Relaxed structures: Pd2Te3

In Pd2Te3, one Te atom in 18 was replaced by S, Br or I. All runs used one cell of 30 atoms, in which the atoms and the lattice relaxed.

Pd2Te3 (R-3c), relaxed in r2SCAN (doubtful: it relaxed to a cell whose proportions differ from the given one's by over 8%):
{"group": "R-3c", "cell": {"a": 6.995, "c": 17.616}, "sites": [["Pd", "12c", 0, 0, 0.1522], ["Te", "18e", 0, 0.3073, 0.25]]}

Pd2Te3 (R-3c), relaxed in HSE06:
{"group": "R-3c", "cell": {"a": 7.072, "c": 16.808}, "sites": [["Pd", "12c", 0, 0, 0.1534], ["Te", "18e", 0, 0.3113, 0.75]]}

Pd2Te3 (R-3c), relaxed in HSE12s:
{"group": "R-3c", "cell": {"a": 7.078, "c": 16.708}, "sites": [["Pd", "12c", 0, 0, 0.1542], ["Te", "18e", 0, 0.3128, 0.75]]}

S substituting for Te in Pd2Te3 (R-3c), 1 in 18, relaxed in PBEsol:
{"group": "C2", "cell": {"a": 12.262, "b": 7.059, "c": 16.154, "beta": 90.78}, "sites": [["Pd", "4c", 0.0023, 0.3382, 0.0946], ["Pd", "4c", 0.0084, 0.3383, 0.4112], ["Pd", "4c", 0.1518, 0.8112, 0.566], ["Pd", "4c", 0.1603, 0.8392, 0.7556], ["Pd", "4c", 0.1679, 0.8379, 0.0745], ["Pd", "4c", 0.172, 0.8358, 0.2624], ["S", "2b", 0, 0.6292, 0.5], ["Te", "2a", 0, 0.0162, 0], ["Te", "4c", 0.0037, 0.9922, 0.3422], ["Te", "4c", 0.01, 0.6772, 0.17], ["Te", "4c", 0.1568, 0.5101, 0.6667], ["Te", "4c", 0.1604, 0.499, 0.9995], ["Te", "4c", 0.1669, 0.1664, 0.5047], ["Te", "4c", 0.1689, 0.1752, 0.8324], ["Te", "4c", 0.1708, 0.1609, 0.1689], ["Te", "4c", 0.1841, 0.4957, 0.3403]]}

S substituting for Te in Pd2Te3 (R-3c), 1 in 18, relaxed in r2SCAN (doubtful: it relaxed to a cell whose proportions differ from the given one's by over 8%):
{"group": "C2", "cell": {"a": 12.048, "b": 6.946, "c": 17.546, "beta": 90.79}, "sites": [["Pd", "4c", 0.0021, 0.3384, 0.1], ["Pd", "4c", 0.0077, 0.3357, 0.4099], ["Pd", "4c", 0.153, 0.8117, 0.563], ["Pd", "4c", 0.1606, 0.8394, 0.7602], ["Pd", "4c", 0.1678, 0.8381, 0.0698], ["Pd", "4c", 0.1734, 0.8357, 0.2689], ["S", "2b", 0, 0.622, 0.5], ["Te", "2a", 0, 0.0321, 0], ["Te", "4c", 0.0026, 0.9873, 0.6583], ["Te", "4c", 0.0181, 0.6852, 0.1707], ["Te", "4c", 0.1525, 0.491, 0], ["Te", "4c", 0.1554, 0.5248, 0.6658], ["Te", "4c", 0.161, 0.1712, 0.5046], ["Te", "4c", 0.1704, 0.1451, 0.1696], ["Te", "4c", 0.1768, 0.1835, 0.8315], ["Te", "4c", 0.1898, 0.4858, 0.341]]}

S substituting for Te in Pd2Te3 (R-3c), 1 in 18, relaxed in HSE06:
{"group": "C2", "cell": {"a": 12.121, "b": 6.983, "c": 16.962, "beta": 90.92}, "sites": [["Pd", "4c", 0.0021, 0.3385, 0.0996], ["Pd", "4c", 0.0083, 0.3355, 0.41], ["Pd", "4c", 0.1529, 0.8105, 0.5635], ["Pd", "4c", 0.16, 0.8407, 0.7599], ["Pd", "4c", 0.1676, 0.8379, 0.07], ["Pd", "4c", 0.1739, 0.8369, 0.2681], ["S", "2b", 0, 0.6203, 0.5], ["Te", "2a", 0, 0.0302, 0], ["Te", "4c", 0.0009, 0.9884, 0.6578], ["Te", "4c", 0.0176, 0.6848, 0.171], ["Te", "4c", 0.1533, 0.491, 0.0002], ["Te", "4c", 0.1548, 0.5235, 0.6669], ["Te", "4c", 0.1619, 0.17, 0.5059], ["Te", "4c", 0.1711, 0.1477, 0.1692], ["Te", "4c", 0.1759, 0.1832, 0.8321], ["Te", "4c", 0.1906, 0.4861, 0.3413]]}

S substituting for Te in Pd2Te3 (R-3c), 1 in 18, relaxed in HSE12s:
{"group": "C2", "cell": {"a": 12.138, "b": 6.989, "c": 16.852, "beta": 90.99}, "sites": [["Pd", "4c", 0.0022, 0.3392, 0.0987], ["Pd", "4c", 0.0085, 0.3349, 0.4104], ["Pd", "4c", 0.1527, 0.8091, 0.5643], ["Pd", "4c", 0.1595, 0.8414, 0.759], ["Pd", "4c", 0.1676, 0.8386, 0.0709], ["Pd", "4c", 0.1743, 0.837, 0.2671], ["S", "2b", 0, 0.6195, 0.5], ["Te", "2a", 0, 0.029, 0], ["Te", "4c", 0.0006, 0.9886, 0.3426], ["Te", "4c", 0.0169, 0.6847, 0.171], ["Te", "4c", 0.1542, 0.5216, 0.6675], ["Te", "4c", 0.1543, 0.4925, 0.0003], ["Te", "4c", 0.1627, 0.1683, 0.5062], ["Te", "4c", 0.1713, 0.1502, 0.1692], ["Te", "4c", 0.1747, 0.1826, 0.8323], ["Te", "4c", 0.1906, 0.4869, 0.3416]]}

Br substituting for Te in Pd2Te3 (R-3c), 1 in 18, relaxed in PBEsol:
{"group": "C2", "cell": {"a": 12.118, "b": 7.226, "c": 16.164, "beta": 91.34}, "sites": [["Br", "2a", 0, 0.9783, 0], ["Pd", "4c", 0.0001, 0.3394, 0.9068], ["Pd", "4c", 0.0012, 0.3346, 0.4084], ["Pd", "4c", 0.1607, 0.82, 0.9225], ["Pd", "4c", 0.1635, 0.8399, 0.4248], ["Pd", "4c", 0.1705, 0.8402, 0.7395], ["Pd", "4c", 0.1731, 0.8357, 0.2397], ["Te", "2b", 0, 0.6592, 0.5], ["Te", "4c", 0.0061, 0.6539, 0.8218], ["Te", "4c", 0.0079, 0.0109, 0.3258], ["Te", "4c", 0.1616, 0.4909, 0.0027], ["Te", "4c", 0.1617, 0.1692, 0.503], ["Te", "4c", 0.1658, 0.5184, 0.3342], ["Te", "4c", 0.1664, 0.153, 0.8385], ["Te", "4c", 0.1724, 0.5052, 0.6637], ["Te", "4c", 0.1746, 0.1702, 0.1648]]}

Br substituting for Te in Pd2Te3 (R-3c), 1 in 18, relaxed in r2SCAN (doubtful: it relaxed to a cell whose proportions differ from the given one's by over 8%):
{"group": "C2", "cell": {"a": 12.034, "b": 7.004, "c": 17.71, "beta": 90.67}, "sites": [["Br", "2a", 0, 0.0004, 0], ["Pd", "4c", 0.0013, 0.3374, 0.9025], ["Pd", "4c", 0.0017, 0.3355, 0.5981], ["Pd", "4c", 0.1647, 0.8373, 0.4314], ["Pd", "4c", 0.1665, 0.8262, 0.928], ["Pd", "4c", 0.1672, 0.8323, 0.2345], ["Pd", "4c", 0.1702, 0.8374, 0.7343], ["Te", "2b", 0, 0.6427, 0.5], ["Te", "4c", 0.0129, 0.9922, 0.3301], ["Te", "4c", 0.0158, 0.6718, 0.8292], ["Te", "4c", 0.1531, 0.1829, 0.5], ["Te", "4c", 0.1531, 0.4853, 0.0017], ["Te", "4c", 0.1644, 0.531, 0.3347], ["Te", "4c", 0.1665, 0.1385, 0.8348], ["Te", "4c", 0.1793, 0.181, 0.1661], ["Te", "4c", 0.1824, 0.4898, 0.666]]}

Br substituting for Te in Pd2Te3 (R-3c), 1 in 18, relaxed in HSE06:
{"group": "C2", "cell": {"a": 12.122, "b": 7.205, "c": 16.588, "beta": 91.31}, "sites": [["Br", "2a", 0, 0.9695, 0], ["Pd", "4c", 0.0001, 0.3379, 0.9041], ["Pd", "4c", 0.001, 0.338, 0.5945], ["Pd", "4c", 0.1614, 0.8156, 0.924], ["Pd", "4c", 0.164, 0.8404, 0.4278], ["Pd", "4c", 0.1708, 0.837, 0.2374], ["Pd", "4c", 0.171, 0.8441, 0.737], ["Te", "2b", 0, 0.6528, 0.5], ["Te", "4c", 0.0096, 0.0068, 0.3273], ["Te", "4c", 0.0107, 0.6579, 0.8203], ["Te", "4c", 0.157, 0.4815, 0.0025], ["Te", "4c", 0.158, 0.1778, 0.5009], ["Te", "4c", 0.1639, 0.5283, 0.3342], ["Te", "4c", 0.1683, 0.1465, 0.8392], ["Te", "4c", 0.1777, 0.1757, 0.1656], ["Te", "4c", 0.1777, 0.5015, 0.6646]]}

Br substituting for Te in Pd2Te3 (R-3c), 1 in 18, relaxed in HSE12s:
{"group": "C2", "cell": {"a": 12.101, "b": 7.209, "c": 16.557, "beta": 91.38}, "sites": [["Br", "2a", 0, 0.9648, 0], ["Pd", "4c", 0.0004, 0.3378, 0.0959], ["Pd", "4c", 0.0007, 0.3384, 0.5941], ["Pd", "4c", 0.1609, 0.8139, 0.9236], ["Pd", "4c", 0.164, 0.8407, 0.4274], ["Pd", "4c", 0.1707, 0.845, 0.7373], ["Pd", "4c", 0.1716, 0.8379, 0.2377], ["Te", "2b", 0, 0.6536, 0.5], ["Te", "4c", 0.0098, 0.0081, 0.327], ["Te", "4c", 0.01, 0.6577, 0.8191], ["Te", "4c", 0.157, 0.4795, 0.002], ["Te", "4c", 0.1581, 0.1775, 0.5012], ["Te", "4c", 0.1639, 0.5287, 0.3338], ["Te", "4c", 0.1682, 0.1471, 0.8397], ["Te", "4c", 0.1773, 0.5027, 0.6642], ["Te", "4c", 0.1781, 0.1758, 0.1656]]}

I substituting for Te in Pd2Te3 (R-3c), 1 in 18, relaxed in PBEsol:
{"group": "C2", "cell": {"a": 12.223, "b": 7.191, "c": 16.28, "beta": 91.17}, "sites": [["I", "2b", 0, 0.3238, 0.5], ["Pd", "4c", 0.0007, 0.6689, 0.0918], ["Pd", "4c", 0.0034, 0.6688, 0.4057], ["Pd", "4c", 0.1639, 0.1728, 0.9264], ["Pd", "4c", 0.1677, 0.1675, 0.7404], ["Pd", "4c", 0.1678, 0.1521, 0.4212], ["Pd", "4c", 0.1714, 0.173, 0.2366], ["Te", "2a", 0, 0.9921, 0], ["Te", "4c", 0.0061, 0.3389, 0.8297], ["Te", "4c", 0.0108, 0.9891, 0.3229], ["Te", "4c", 0.1594, 0.8252, 0.5039], ["Te", "4c", 0.1615, 0.507, 0.0013], ["Te", "4c", 0.1642, 0.8521, 0.8357], ["Te", "4c", 0.1703, 0.4857, 0.3349], ["Te", "4c", 0.1708, 0.5076, 0.6703], ["Te", "4c", 0.1742, 0.8334, 0.1649]]}

I substituting for Te in Pd2Te3 (R-3c), 1 in 18, relaxed in r2SCAN (doubtful: it relaxed to a cell whose proportions differ from the given one's by over 8%):
{"group": "C2", "cell": {"a": 12.083, "b": 7.017, "c": 17.763, "beta": 90.8}, "sites": [["I", "2b", 0, 0.3399, 0.5], ["Pd", "4c", 0.0023, 0.6689, 0.0973], ["Pd", "4c", 0.0047, 0.67, 0.4008], ["Pd", "4c", 0.1638, 0.166, 0.7365], ["Pd", "4c", 0.1646, 0.1703, 0.9319], ["Pd", "4c", 0.1718, 0.1704, 0.2324], ["Pd", "4c", 0.172, 0.1564, 0.4257], ["Te", "2a", 0, 0.976, 0], ["Te", "4c", 0.011, 0.3244, 0.8326], ["Te", "4c", 0.0193, 0.0045, 0.3274], ["Te", "4c", 0.1518, 0.8205, 0.5025], ["Te", "4c", 0.1536, 0.5163, 0.9998], ["Te", "4c", 0.1632, 0.864, 0.8357], ["Te", "4c", 0.1709, 0.4726, 0.3325], ["Te", "4c", 0.1756, 0.5154, 0.67], ["Te", "4c", 0.1831, 0.8223, 0.1652]]}

I substituting for Te in Pd2Te3 (R-3c), 1 in 18, relaxed in HSE06:
{"group": "C2", "cell": {"a": 12.204, "b": 7.151, "c": 16.778, "beta": 91.05}, "sites": [["I", "2a", 0, 0.9915, 0], ["Pd", "4c", 0.0025, 0.3376, 0.5945], ["Pd", "4c", 0.0041, 0.334, 0.903], ["Pd", "4c", 0.1643, 0.8408, 0.4294], ["Pd", "4c", 0.1649, 0.8337, 0.2383], ["Pd", "4c", 0.1691, 0.8173, 0.9231], ["Pd", "4c", 0.1724, 0.8411, 0.7338], ["Te", "2b", 0, 0.6519, 0.5], ["Te", "4c", 0.0082, 0.0003, 0.3308], ["Te", "4c", 0.0167, 0.6601, 0.8228], ["Te", "4c", 0.1548, 0.4857, 0.004], ["Te", "4c", 0.1578, 0.1819, 0.4998], ["Te", "4c", 0.1628, 0.5281, 0.3367], ["Te", "4c", 0.1723, 0.144, 0.8345], ["Te", "4c", 0.1736, 0.1788, 0.1709], ["Te", "4c", 0.1794, 0.4948, 0.6661]]}

I substituting for Te in Pd2Te3 (R-3c), 1 in 18, relaxed in HSE12s:
{"group": "C2", "cell": {"a": 12.189, "b": 7.154, "c": 16.733, "beta": 91.11}, "sites": [["I", "2a", 0, 0.9884, 0], ["Pd", "4c", 0.0024, 0.3381, 0.5941], ["Pd", "4c", 0.0041, 0.3337, 0.9032], ["Pd", "4c", 0.1642, 0.8415, 0.429], ["Pd", "4c", 0.165, 0.834, 0.2387], ["Pd", "4c", 0.1689, 0.816, 0.9226], ["Pd", "4c", 0.1725, 0.8418, 0.7342], ["Te", "2b", 0, 0.653, 0.5], ["Te", "4c", 0.0079, 0.0014, 0.3306], ["Te", "4c", 0.0165, 0.6591, 0.8221], ["Te", "4c", 0.1548, 0.4847, 0.0042], ["Te", "4c", 0.158, 0.182, 0.5], ["Te", "4c", 0.1629, 0.5282, 0.3368], ["Te", "4c", 0.1727, 0.1445, 0.8349], ["Te", "4c", 0.1734, 0.1784, 0.171], ["Te", "4c", 0.1791, 0.4959, 0.6662]]}
